Relaxed structures: CuMn5S8

One point defect at a time was put into CuMn5S8: S vacancy (next to 1 Cu and 3 Mn); Cu interstitial. The perfect cell has 28 atoms. Its lattice was held, and the atoms relaxed.

CuMn5S8 (F-43m), spin-polarized, relaxed in PBEsol:
{"group": "F-43m", "cell": {"a": 9.54}, "sites": [["Cu", "4a", 0, 0, 0], ["Mn", "4d", 0.25, 0.25, 0.75], ["Mn", "16e", 0.1268, 0.1268, 0.3732], ["S", "16e", 0.1155, 0.1155, 0.6155], ["S", "16e", 0.1342, 0.1342, 0.1342]]}

A neutral S vacancy (next to 1 Cu and 3 Mn) in CuMn5S8 (F-43m), 28-atom cell, spin-polarized, relaxed in PBEsol:
27
Lattice="-4.7699 0 4.7699 -4.7699 0 -4.7699 0 -9.5398 0" pbc="T T T"
Cu -4.537 -0.186 -4.537
S -3.653 -3.638 -3.653
S -5.855 -5.859 -3.628
Mn -3.574 -5.916 -3.574
Mn -5.98 -3.546 -3.53
S -3.425 -8.234 -3.425
Mn -2.385 -2.344 -2.385
S -6.066 -8.446 -1.296
S -6.024 -3.517 -1.255
Mn -3.796 -8.381 -1.174
S -3.415 -6.104 -1.248
Mn -8.3 -3.546 -1.21
Mn -6.013 -1.241 -1.243
S -8.398 -5.859 -1.085
Mn -1.138 -5.76 -1.138
S -1.079 -3.49 -1.079
S -3.702 -1.116 -1.117
Cu -4.75 -4.832 0.02
Mn -5.944 -8.381 0.974
S -3.683 -8.474 1.087
S -5.887 -1.116 1.068
Mn -3.583 -1.242 1.187
S -3.484 -3.515 1.286
S -1.31 -1.283 1.267
S -6.018 -6.104 1.355
Mn -2.468 -7.117 2.302
S -3.503 -1.283 3.459

A neutral Cu interstitial in CuMn5S8 (F-43m), 28-atom cell, spin-polarized, relaxed in PBEsol:
29
Lattice="-4.7699 0 4.7699 -4.7699 0 -4.7699 0 -9.5398 0" pbc="T T T"
Mn -3.897 -1.797 -3.897
S -5.84 -5.935 -3.61
Mn -3.519 -6.063 -3.519
S -3.495 -3.84 -3.495
Mn -5.874 -3.6 -3.466
S -3.442 -8.32 -3.442
S -6.02 -1.209 -3.416
Mn -7.141 -7.199 -2.372
Cu -2.21 -2.453 -2.21
S -1.306 -8.226 -1.306
Mn -3.57 -8.365 -1.159
S -3.456 -6.083 -1.228
Mn -1.165 -5.979 -1.165
S -5.955 -3.473 -1.185
S -8.186 -1.209 -1.25
S -5.85 -8.422 -1.08
S -8.38 -5.935 -1.07
Mn -8.236 -3.6 -1.104
Mn -5.871 -1.169 -1.101
S -3.596 -1.123 -1.098
S -0.979 -3.704 -0.979
Cu -0.047 -9.348 -0.047
Cu -4.699 -4.794 0.071
S -3.637 -8.486 1.133
Mn -5.929 -8.365 1.2
Mn -3.592 -1.273 1.177
S -5.868 -1.123 1.174
S -5.998 -6.083 1.314
S -3.416 -3.536 1.354
